Relaxed structures: Be2C

In Be2C, every Be atom was replaced by Mg, Zn or Cd. Each began in the structure of Be2C, and the atoms and the lattice relaxed within its symmetry.

Be2C (Fm-3m), relaxed in PBE+D3(BJ) (GPAW):
{"group": "Fm-3m", "cell": {"a": 4.296}, "sites": [["Be", "8c", 0.25, 0.25, 0.25], ["C", "4a", 0, 0, 0]]}

Be2C (Fm-3m), relaxed in r2SCAN+rVV10 (VASP):
{"group": "Fm-3m", "cell": {"a": 4.326}, "sites": [["Be", "8c", 0.25, 0.25, 0.25], ["C", "4a", 0, 0, 0]]}

Mg2C (Fm-3m), relaxed in PBE+D3(BJ) (GPAW):
{"group": "Fm-3m", "cell": {"a": 5.382}, "sites": [["C", "4a", 0, 0, 0], ["Mg", "8c", 0.25, 0.25, 0.25]]}

Mg2C (Fm-3m), relaxed in r2SCAN+rVV10 (VASP):
{"group": "Fm-3m", "cell": {"a": 5.407}, "sites": [["C", "4a", 0, 0, 0], ["Mg", "8c", 0.25, 0.25, 0.25]]}

Zn2C (Fm-3m), unstable to distortion according to a learned potential, relaxed in PBE+D3(BJ) (GPAW):
{"group": "Fm-3m", "cell": {"a": 5.144}, "sites": [["C", "4a", 0, 0, 0], ["Zn", "8c", 0.25, 0.25, 0.25]]}

Zn2C (Fm-3m), unstable to distortion according to a learned potential, relaxed in r2SCAN+rVV10 (VASP):
{"group": "Fm-3m", "cell": {"a": 5.149}, "sites": [["C", "4a", 0, 0, 0], ["Zn", "8c", 0.25, 0.25, 0.25]]}

Cd2C (Fm-3m), unstable to distortion according to a learned potential, relaxed in PBE+D3(BJ) (GPAW):
{"group": "Fm-3m", "cell": {"a": 5.798}, "sites": [["C", "4a", 0, 0, 0], ["Cd", "8c", 0.25, 0.25, 0.25]]}

Cd2C (Fm-3m), unstable to distortion according to a learned potential, relaxed in r2SCAN+rVV10 (VASP):
{"group": "Fm-3m", "cell": {"a": 5.82}, "sites": [["C", "4a", 0, 0, 0], ["Cd", "8c", 0.25, 0.25, 0.25]]}
